Relaxed structures: Na2YScSe4

The amount of S in Na2YScSe4 was varied, by putting it in place of one Se atom (next to 3 Na, 2 Sc and 1 Y) in cells of 48, 32 and 16 atoms. In each cell the atoms and the lattice relaxed.

Na2YScSe4 (P2/m), relaxed in AM05 (VASP):
{"group": "P2/m", "cell": {"a": 6.927, "b": 4.002, "c": 7.315, "beta": 108.41}, "sites": [["Na", "1a", 0, 0, 0], ["Na", "1e", 0.5, 0.5, 0], ["Sc", "1g", 0.5, 0, 0.5], ["Se", "2m", 0.253, 0, 0.7256], ["Se", "2n", 0.2707, 0.5, 0.2804], ["Y", "1f", 0, 0.5, 0.5]]}

Na2YScSe4 (P2/m), relaxed in r2SCAN+D3(BJ) (our DFT code):
{"group": "P2/m", "cell": {"a": 6.94, "b": 4.007, "c": 7.207, "beta": 108.72}, "sites": [["Na", "1a", 0, 0, 0], ["Na", "1e", 0.5, 0.5, 0], ["Sc", "1g", 0.5, 0, 0.5], ["Se", "2m", 0.2545, 0, 0.7308], ["Se", "2n", 0.2688, 0.5, 0.2752], ["Y", "1f", 0, 0.5, 0.5]]}

Na2YScSe4 (P2/m), relaxed in HISS (our DFT code):
{"group": "P2/m", "cell": {"a": 6.973, "b": 4.026, "c": 7.309, "beta": 108.55}, "sites": [["Na", "1a", 0, 0, 0], ["Na", "1e", 0.5, 0.5, 0], ["Sc", "1g", 0.5, 0, 0.5], ["Se", "2m", 0.2532, 0, 0.726], ["Se", "2n", 0.2706, 0.5, 0.2799], ["Y", "1f", 0, 0.5, 0.5]]}

S substituting for Se (next to 3 Na, 2 Sc and 1 Y) in Na2YScSe4 (P2/m), 4.17% S, relaxed in HSE06 (our DFT code):
48
Lattice="6.9649 8.0394 0.0022 2.3183 -8.0398 -6.9302 -4.6481 8.0403 -6.9331" pbc="T T T"
Na -2.305 0.031 -13.836
Se 2.227 4.011 -11.979
Se 2.248 8.044 -11.981
Se -1.098 -1.996 -11.937
S -1.09 2.009 -11.818
Sc -0.004 -4.007 -10.395
Sc -0.028 0.043 -10.421
Y 3.478 2.01 -10.402
Sc -0.027 3.974 -10.423
Y 3.468 6.027 -10.403
Sc 0.003 8.039 -10.395
Y 3.513 10.048 -10.418
Se 1.073 -1.996 -8.875
Se 1.085 2.009 -8.863
Se 1.073 6.016 -8.88
Se 1.093 10.046 -8.875
Se 4.714 0.001 -8.825
Se -2.251 4.019 -8.825
Se 4.713 4.022 -8.828
Se 4.71 8.035 -8.825
Na 2.337 -4.038 -6.908
Na 5.805 -2.006 -6.934
Na 2.316 -0.01 -6.933
Na -1.167 2.007 -6.933
Na 5.797 2.013 -6.934
Na 2.317 4.026 -6.934
Na -1.161 6.026 -6.938
Na 5.804 6.029 -6.932
Na 2.309 8.039 -6.94
Na -1.216 10.05 -6.897
Na 2.312 12.055 -6.937
Se 3.554 -2.022 -5.001
Se -0.079 0 -5.039
Se 3.557 2.007 -4.997
Se -0.08 4.021 -5.041
Se 6.897 4.017 -5.043
Se 3.554 6.028 -4.993
Se -0.09 8.046 -5.047
Se 3.558 10.053 -4.995
Y 1.161 -2.01 -3.465
Y 1.16 2.011 -3.467
Sc 4.649 4.013 -3.461
Y 1.151 6.033 -3.465
Sc 4.642 8.038 -3.463
Se 2.4 0.003 -1.888
Se 2.397 4.019 -1.887
Se 5.732 6.031 -1.932
Se 5.734 10.054 -1.926

S substituting for Se (next to 3 Na, 2 Sc and 1 Y) in Na2YScSe4 (P2/m), 4.17% S, relaxed in PBEsol (our DFT code):
48
Lattice="6.8962 7.9601 0.0025 2.2961 -7.9613 -6.8744 -4.6034 7.9617 -6.8771" pbc="T T T"
Na -2.28 0.037 -13.721
Se 2.205 3.972 -11.89
Se 2.222 7.965 -11.891
Se -1.086 -1.978 -11.846
S -1.08 1.989 -11.731
Sc -0.003 -3.969 -10.311
Sc -0.027 0.041 -10.339
Y 3.444 1.99 -10.318
Sc -0.027 3.936 -10.341
Y 3.434 5.968 -10.318
Sc 0.002 7.96 -10.311
Y 3.477 9.949 -10.334
Se 1.061 -1.976 -8.797
Se 1.072 1.989 -8.787
Se 1.06 5.954 -8.804
Se 1.08 9.948 -8.795
Se 4.669 0.001 -8.746
Se -2.228 3.98 -8.748
Se 4.667 3.982 -8.749
Se 4.665 7.956 -8.747
Na 5.749 -1.986 -6.878
Na 2.294 -0.009 -6.877
Na -1.156 1.988 -6.878
Na 5.74 1.993 -6.878
Na 2.294 3.985 -6.877
Na -1.151 5.968 -6.882
Na 5.746 5.969 -6.876
Na 2.286 7.958 -6.883
Na 2.29 11.938 -6.88
Na 2.317 -4.005 -6.848
Na -1.209 9.951 -6.839
Se 3.522 -2.001 -4.966
Se -0.08 0.001 -5.006
Se 3.523 1.988 -4.962
Se -0.081 3.982 -5.008
Se 6.827 3.977 -5.009
Se 3.52 5.968 -4.958
Se -0.09 7.965 -5.013
Se 3.523 9.953 -4.96
Y 1.15 -1.99 -3.438
Y 1.149 1.992 -3.44
Sc 4.603 3.974 -3.432
Y 1.139 5.973 -3.436
Sc 4.596 7.959 -3.435
Se 2.378 0.003 -1.867
Se 2.375 3.98 -1.865
Se 5.676 5.973 -1.91
Se 5.676 9.956 -1.905

S substituting for Se (next to 3 Na, 2 Sc and 1 Y) in Na2YScSe4 (P2/m), 4.17% S, relaxed in r2SCAN (our DFT code):
48
Lattice="6.9725 8.0487 0.0025 2.3207 -8.0492 -6.8958 -4.6535 8.0496 -6.8987" pbc="T T T"
Na -2.306 0.035 -13.766
Se -1.101 -1.999 -11.889
Se 2.231 4.016 -11.931
Se 2.251 8.053 -11.932
S -1.093 2.011 -11.775
Sc -0.027 0.04 -10.369
Sc -0.027 3.981 -10.371
Y 3.472 6.034 -10.35
Y 3.515 10.06 -10.366
Sc -0.004 -4.012 -10.343
Y 3.482 2.012 -10.349
Sc 0.002 8.049 -10.343
Se 1.076 -2 -8.819
Se 4.718 0.001 -8.769
Se 1.086 2.012 -8.809
Se -2.255 4.023 -8.771
Se 4.716 4.027 -8.772
Se 1.076 6.024 -8.824
Se 4.714 8.045 -8.77
Se 1.094 10.058 -8.819
Na 2.342 -4.049 -6.871
Na 5.811 -2.008 -6.899
Na 2.319 -0.009 -6.899
Na -1.169 2.01 -6.898
Na 5.804 2.015 -6.899
Na 2.319 4.029 -6.899
Na -1.164 6.034 -6.903
Na 5.809 6.035 -6.897
Na 2.312 8.048 -6.904
Na -1.219 10.061 -6.863
Na 2.315 12.07 -6.902
Se 3.557 -2.024 -4.987
Se -0.078 0 -5.026
Se 3.559 2.01 -4.984
Se -0.079 4.026 -5.028
Se 6.906 4.021 -5.029
Se 3.556 6.035 -4.98
Se -0.089 8.055 -5.032
Se 3.559 10.064 -4.981
Y 1.161 2.014 -3.451
Y 1.162 -2.012 -3.448
Sc 4.654 4.018 -3.444
Y 1.152 6.039 -3.447
Sc 4.647 8.047 -3.446
Se 2.4 0.003 -1.868
Se 2.398 4.023 -1.867
Se 5.74 6.038 -1.911
Se 5.741 10.066 -1.906

S substituting for Se (next to 3 Na, 2 Sc and 1 Y) in Na2YScSe4 (P2/m), 4.17% S, relaxed in r2SCAN+D3(BJ) (our DFT code):
48
Lattice="6.9287 7.9976 0.0023 2.3064 -7.9981 -6.8158 -4.624 7.9985 -6.8184" pbc="T T T"
Na -2.288 0.041 -13.604
Se -1.093 -1.987 -11.768
Se 2.218 3.991 -11.81
Se 2.237 8.002 -11.811
S -1.087 1.998 -11.658
Sc -0.026 3.957 -10.251
Sc -0.003 -3.987 -10.223
Sc -0.026 0.038 -10.249
Y 3.46 1.999 -10.229
Y 3.451 5.996 -10.231
Sc 0.002 7.998 -10.223
Y 3.492 9.996 -10.246
Se 1.07 -1.988 -8.699
Se 1.079 1.998 -8.69
Se -2.24 3.997 -8.652
Se 4.687 4.001 -8.653
Se 1.069 5.985 -8.705
Se 4.685 7.994 -8.651
Se 1.087 9.994 -8.698
Se 4.688 0.001 -8.65
Na 2.33 -4.028 -6.789
Na 5.774 -1.996 -6.819
Na 2.304 -0.008 -6.818
Na -1.161 1.997 -6.819
Na 5.768 2.002 -6.82
Na 2.305 4.003 -6.819
Na -1.157 5.996 -6.823
Na 5.773 5.997 -6.817
Na 2.298 7.996 -6.824
Na -1.215 9.997 -6.782
Na 2.302 11.994 -6.821
Se -0.077 0 -4.985
Se -0.079 4.001 -4.987
Se 6.862 3.996 -4.988
Se -0.088 8.003 -4.991
Se 3.534 -2.01 -4.946
Se 3.537 1.997 -4.943
Se 3.534 5.997 -4.939
Se 3.537 10 -4.941
Y 1.155 -1.999 -3.408
Y 1.154 2.001 -3.411
Sc 4.625 3.993 -3.403
Y 1.145 6.001 -3.407
Sc 4.618 7.996 -3.406
Se 5.705 6.001 -1.87
Se 5.706 10.002 -1.867
Se 2.385 0.003 -1.83
Se 2.383 3.998 -1.828

S substituting for Se (next to 3 Na, 2 Sc and 1 Y) in Na2YScSe4 (P2/m), 4.17% S, relaxed in HISS (our DFT code):
48
Lattice="6.9617 8.0358 0.0023 2.3164 -8.0356 -6.9185 -4.6449 8.0358 -6.9214" pbc="T T T"
Na -2.303 0.032 -13.812
Se 2.226 4.009 -11.955
Se 2.247 8.04 -11.957
Se -1.098 -1.995 -11.914
S -1.088 2.008 -11.794
Sc -0.004 -4.005 -10.378
Sc -0.028 0.041 -10.402
Y 3.476 2.009 -10.384
Sc -0.027 3.973 -10.404
Y 3.467 6.024 -10.385
Sc 0.003 8.035 -10.378
Y 3.511 10.044 -10.4
Se 1.073 -1.995 -8.863
Se 1.084 2.008 -8.851
Se 1.073 6.013 -8.869
Se 1.093 10.041 -8.863
Se 4.712 0.002 -8.813
Se -2.249 4.016 -8.814
Se 4.711 4.021 -8.817
Se 4.708 8.032 -8.814
Na 2.336 -4.038 -6.895
Na 5.802 -2.004 -6.922
Na 2.314 -0.01 -6.922
Na -1.166 2.006 -6.921
Na 5.794 2.012 -6.923
Na 2.316 4.024 -6.922
Na -1.161 6.023 -6.926
Na 5.801 6.026 -6.921
Na 2.309 8.036 -6.928
Na -1.215 10.045 -6.885
Na 2.312 12.049 -6.925
Se 3.552 -2.021 -4.989
Se -0.079 0 -5.027
Se 3.555 2.006 -4.986
Se -0.08 4.02 -5.029
Se 6.894 4.015 -5.031
Se 3.553 6.025 -4.982
Se -0.089 8.042 -5.034
Se 3.556 10.048 -4.983
Y 1.16 -2.008 -3.459
Y 1.16 2.011 -3.462
Sc 4.646 4.012 -3.456
Y 1.151 6.03 -3.459
Sc 4.641 8.035 -3.457
Se 2.399 0.004 -1.889
Se 2.396 4.017 -1.888
Se 5.729 6.028 -1.932
Se 5.731 10.049 -1.926

S substituting for Se (next to 3 Na, 2 Sc and 1 Y) in Na2YScSe4 (P2/m), 6.25% S, relaxed in HSE06 (our DFT code):
32
Lattice="4.6455 0 6.9296 -6.9594 8.0325 -0.0044 -6.9594 -8.0325 -0.0044" pbc="T T T"
Na -6.936 -8.012 0.021
Na -6.936 -4.037 0.021
Na -10.489 2.008 0.028
Se -2.405 -4.024 1.88
Se -5.725 -2.017 1.923
Se -9.364 0.008 1.876
Se -2.382 0.002 1.878
Se -5.72 2.008 1.925
Se -2.382 4.014 1.878
Se -5.725 6.034 1.923
S -5.716 -6.024 2.042
Sc -4.657 -7.991 3.439
Sc -4.657 -4.058 3.439
Y -1.12 2.008 3.44
Y -8.123 -2.003 3.455
Y -1.164 -2.013 3.46
Sc -4.627 -0.001 3.462
Y -8.113 2.008 3.451
Sc -4.627 4.018 3.462
Se -3.541 -6.024 5.003
Se -6.883 -4.013 5.03
Se -3.557 -2.024 4.98
Se -6.878 0.003 5.033
Se 0.076 -0.003 5.034
Se -3.539 2.008 4.981
Se -6.878 4.013 5.033
Se -3.557 6.04 4.98
Na -5.788 -2.013 6.916
Na 1.172 -2.003 6.921
Na -2.324 -0.003 6.913
Na 1.16 2.008 6.923
Na -2.324 4.019 6.913

S substituting for Se (next to 3 Na, 2 Sc and 1 Y) in Na2YScSe4 (P2/m), 6.25% S, relaxed in PBEsol (our DFT code):
32
Lattice="4.6003 0 6.8742 -6.8914 7.9539 -0.0045 -6.8914 -7.9539 -0.0045" pbc="T T T"
Na -6.864 -7.926 0.025
Na -6.864 -4.005 0.025
Na -10.391 1.988 0.029
Se -2.382 -3.984 1.857
Se -5.667 -1.996 1.902
Se -9.273 0.007 1.853
Se -2.362 0.002 1.856
Se -5.662 1.988 1.904
Se -2.362 3.974 1.856
Se -5.667 5.973 1.902
S -5.661 -5.965 2.017
Sc -4.611 -7.914 3.408
Sc -4.611 -4.017 3.408
Y -8.044 -1.984 3.427
Y -1.152 -1.993 3.432
Sc -4.582 -0.002 3.435
Y -8.033 1.988 3.423
Y -1.11 1.988 3.411
Sc -4.582 3.979 3.435
Se -3.523 -2.007 4.946
Se -3.506 1.988 4.949
Se -3.523 5.984 4.946
Se -3.508 -5.965 4.967
Se -6.815 -3.974 4.996
Se -6.809 0.003 4.999
Se 0.077 -0.003 5
Se -6.809 3.974 4.999
Na -5.731 -1.994 6.861
Na 1.16 -1.983 6.865
Na -2.3 -0.005 6.859
Na 1.149 1.988 6.866
Na -2.3 3.981 6.859

S substituting for Se (next to 3 Na, 2 Sc and 1 Y) in Na2YScSe4 (P2/m), 6.25% S, relaxed in r2SCAN (our DFT code):
32
Lattice="4.6506 0 6.8953 -6.967 8.0421 -0.0044 -6.967 -8.0421 -0.0044" pbc="T T T"
Na -6.941 -8.016 0.022
Na -6.941 -4.047 0.022
Na -10.502 2.011 0.027
Se -2.406 -4.029 1.86
Se -5.733 -2.02 1.902
Se -9.373 0.008 1.855
Se -2.384 0.002 1.858
Se -5.728 2.011 1.904
Se -2.384 4.019 1.858
Se -5.733 6.041 1.902
S -5.724 -6.032 2.016
Sc -4.662 -8.003 3.421
Sc -4.662 -4.06 3.421
Y -8.132 -2.006 3.438
Y -1.165 -2.015 3.443
Sc -4.633 -0.001 3.445
Y -8.122 2.011 3.434
Y -1.123 2.011 3.423
Sc -4.633 4.022 3.445
Se -3.545 -6.032 4.988
Se -6.892 -4.019 5.015
Se -3.558 -2.026 4.968
Se -6.887 0.003 5.019
Se 0.076 -0.002 5.02
Se -3.542 2.011 4.969
Se -6.887 4.018 5.019
Se -3.558 6.047 4.968
Na -5.795 -2.015 6.882
Na 1.172 -2.006 6.887
Na -2.325 -0.003 6.88
Na 1.162 2.011 6.889
Na -2.325 4.025 6.88

S substituting for Se (next to 3 Na, 2 Sc and 1 Y) in Na2YScSe4 (P2/m), 6.25% S, relaxed in r2SCAN+D3(BJ) (our DFT code):
32
Lattice="4.6209 0 6.8148 -6.9234 7.991 -0.0038 -6.9234 -7.991 -0.0038" pbc="T T T"
Na -6.895 -7.958 0.025
Na -6.895 -4.028 0.025
Na -10.44 1.998 0.028
Se -2.391 -4.003 1.82
Se -9.314 0.007 1.816
Se -2.37 0.002 1.819
Se -2.37 3.993 1.819
Se -5.697 -2.006 1.864
Se -5.692 1.998 1.865
Se -5.697 6.001 1.864
S -5.69 -5.993 1.973
Sc -4.632 -7.954 3.381
Sc -4.632 -4.033 3.381
Y -8.081 -1.993 3.399
Y -1.158 -2.002 3.403
Sc -4.604 -0.002 3.406
Y -8.072 1.998 3.394
Y -1.117 1.998 3.383
Sc -4.604 3.997 3.406
Se -3.523 -5.993 4.946
Se -3.535 -2.015 4.928
Se -3.521 1.998 4.93
Se -3.535 6.011 4.928
Se -6.849 -3.993 4.975
Se -6.844 0.003 4.979
Se 0.075 -0.002 4.978
Se -6.844 3.992 4.979
Na -5.76 -2.003 6.803
Na 1.164 -1.993 6.806
Na -2.311 -0.004 6.801
Na 1.155 1.998 6.808
Na -2.311 4 6.801

S substituting for Se (next to 3 Na, 2 Sc and 1 Y) in Na2YScSe4 (P2/m), 6.25% S, relaxed in HISS (our DFT code):
32
Lattice="4.6423 0 6.9167 -6.9556 8.0286 -0.0036 -6.9556 -8.0286 -0.0036" pbc="T T T"
Na -6.931 -8.006 0.022
Na -6.931 -4.037 0.022
Na -10.484 2.007 0.029
Se -2.404 -4.022 1.88
Se -5.723 -2.017 1.923
Se -9.36 0.008 1.877
Se -2.381 0.002 1.878
Se -5.717 2.007 1.925
Se -2.381 4.012 1.878
Se -5.723 6.031 1.923
S -5.713 -6.021 2.043
Sc -4.655 -7.988 3.434
Sc -4.655 -4.054 3.434
Y -8.119 -2.002 3.45
Y -8.109 2.007 3.446
Y -1.12 2.007 3.434
Y -1.163 -2.012 3.454
Sc -4.625 -0.001 3.455
Sc -4.625 4.016 3.455
Se -3.54 -6.021 4.991
Se -6.88 -4.011 5.018
Se -3.555 -2.022 4.968
Se -6.875 0.003 5.021
Se 0.076 -0.003 5.022
Se -3.537 2.007 4.969
Se -6.875 4.011 5.021
Se -3.555 6.036 4.968
Na -5.785 -2.013 6.904
Na 1.17 -2.002 6.908
Na -2.323 -0.003 6.901
Na 1.158 2.007 6.911
Na -2.323 4.017 6.901

S substituting for Se (next to 3 Na, 2 Sc and 1 Y) in Na2YScSe4 (P2/m), 12.5% S, relaxed in HSE06 (our DFT code):
16
Lattice="-6.9407 4.0063 -0.0096 -6.9407 -4.0063 -0.0096 4.6382 0 6.9183" pbc="T T T"
Na -6.929 -3.999 0.001
Na -3.514 -2.003 0.024
Na -6.929 -0.007 0.001
Se -9.323 0.002 1.851
Se -2.383 -0.002 1.86
Se -5.705 2.003 1.9
S -5.697 -2.003 2.035
Sc -4.633 -3.976 3.429
Y -8.067 -2.003 3.422
Sc -4.633 -0.03 3.429
Y -8.089 2.003 3.433
Se -3.527 -2.003 4.987
Se -6.862 0.004 5.019
Se 0.079 -0.004 5.029
Se -3.542 2.003 4.953
Na -5.772 -2.003 6.892

S substituting for Se (next to 3 Na, 2 Sc and 1 Y) in Na2YScSe4 (P2/m), 12.5% S, relaxed in PBEsol (our DFT code):
16
Lattice="-6.8731 3.9677 -0.0089 -6.8731 -3.9677 -0.0089 4.5925 0 6.862" pbc="T T T"
Na -6.857 -3.953 0.007
Na -3.485 -1.984 0.026
Na -6.857 -0.015 0.007
Se -9.235 0 1.829
Se -2.362 0 1.838
Se -5.647 1.984 1.879
S -5.642 -1.984 2.011
Sc -4.588 -3.939 3.4
Y -7.99 -1.984 3.395
Sc -4.588 -0.029 3.4
Y -8.011 1.984 3.404
Se -3.509 1.984 4.922
Se -3.494 -1.984 4.951
Se -6.794 0.005 4.985
Se 0.079 -0.005 4.994
Na -5.717 -1.984 6.834

S substituting for Se (next to 3 Na, 2 Sc and 1 Y) in Na2YScSe4 (P2/m), 12.5% S, relaxed in r2SCAN (our DFT code):
16
Lattice="-6.9484 4.0112 -0.0089 -6.9484 -4.0112 -0.0089 4.6427 0 6.8836" pbc="T T T"
Na -6.933 -3.997 0.005
Na -3.52 -2.006 0.024
Na -6.933 -0.014 0.005
Se -9.334 0.001 1.832
Se -2.385 -0.001 1.841
Se -5.713 2.006 1.88
S -5.706 -2.006 2.008
Sc -4.638 -3.984 3.413
Y -8.077 -2.006 3.406
Sc -4.638 -0.028 3.413
Y -8.099 2.006 3.416
Se -3.544 2.006 4.942
Se -3.531 -2.006 4.972
Se -6.871 0.004 5.005
Se 0.078 -0.004 5.014
Na -5.78 -2.006 6.858

S substituting for Se (next to 3 Na, 2 Sc and 1 Y) in Na2YScSe4 (P2/m), 12.5% S, relaxed in AM05 (VASP):
16
Lattice="-6.894 3.9802 -0.009 -6.894 -3.9802 -0.009 4.6064 0 6.917" pbc="T T T"
Na -6.881 -3.97 0.005
Na -3.491 -1.99 0.026
Na -6.881 -0.01 0.005
Se -9.261 0 1.858
Se -2.367 0 1.867
Se -5.666 1.99 1.907
S -5.661 -1.99 2.039
Sc -4.602 -3.95 3.428
Y -8.013 -1.99 3.422
Sc -4.602 -0.03 3.428
Y -8.035 1.99 3.432
Se -3.518 1.99 4.947
Se -3.503 -1.99 4.979
Se -6.816 0.005 5.012
Se 0.078 -0.005 5.021
Na -5.734 -1.99 6.889

S substituting for Se (next to 3 Na, 2 Sc and 1 Y) in Na2YScSe4 (P2/m), 12.5% S, relaxed in r2SCAN+D3(BJ) (our DFT code):
16
Lattice="-6.9051 3.986 -0.0076 -6.9051 -3.986 -0.0076 4.6126 0 6.8024" pbc="T T T"
Na -6.886 -3.965 0.009
Na -3.502 -1.993 0.025
Na -6.886 -0.021 0.009
Se -9.276 0.001 1.794
Se -2.371 -0.001 1.802
Se -5.678 1.993 1.842
S -5.673 -1.993 1.966
Sc -4.609 -3.96 3.374
Y -8.029 -1.993 3.367
Sc -4.609 -0.026 3.374
Y -8.05 1.993 3.376
Se -3.51 -1.993 4.931
Se -3.522 1.993 4.905
Se -6.829 0.004 4.964
Se 0.077 -0.004 4.971
Na -5.745 -1.993 6.778

S substituting for Se (next to 3 Na, 2 Sc and 1 Y) in Na2YScSe4 (P2/m), 12.5% S, relaxed in HISS (our DFT code):
16
Lattice="-6.9363 4.0035 -0.0098 -6.9363 -4.0035 -0.0098 4.6355 0 6.9069" pbc="T T T"
Na -6.923 -3.995 0.002
Na -3.513 -2.002 0.024
Na -6.923 -0.009 0.002
Se -9.318 0.002 1.851
Se -2.381 -0.002 1.861
Se -5.702 2.002 1.899
S -5.693 -2.002 2.034
Sc -4.63 -3.974 3.424
Y -8.062 -2.002 3.416
Sc -4.63 -0.029 3.424
Y -8.084 2.002 3.427
Se -3.539 2.002 4.941
Se -3.525 -2.002 4.975
Se -6.857 0.004 5.007
Se 0.079 -0.004 5.016
Na -5.769 -2.002 6.88
